Relaxed structures: GeO2

The crystal structure of GeO2 was changed from C2221 to rutile, P6222 or P41212. The composition was held, and the atoms and the lattice relaxed within each structure's symmetry.

GeO2 (P6222), unstable to distortion according to a learned potential, relaxed in PBE (GPAW):
{"group": "P6_222", "cell": {"a": 5.449, "c": 5.979}, "sites": [["Ge", "3c", 0, 0.5, "2/3"], ["O", "6j", 0.1951, 0.3901, 0.5]]}

GeO2 (P41212), relaxed in PBE (GPAW):
{"group": "P4_12_12", "cell": {"a": 5.078, "c": 7.313}, "sites": [["Ge", "4a", 0.1791, 0.8209, 0.25], ["O", "8b", 0.1635, 0.2265, 0.7928]]}
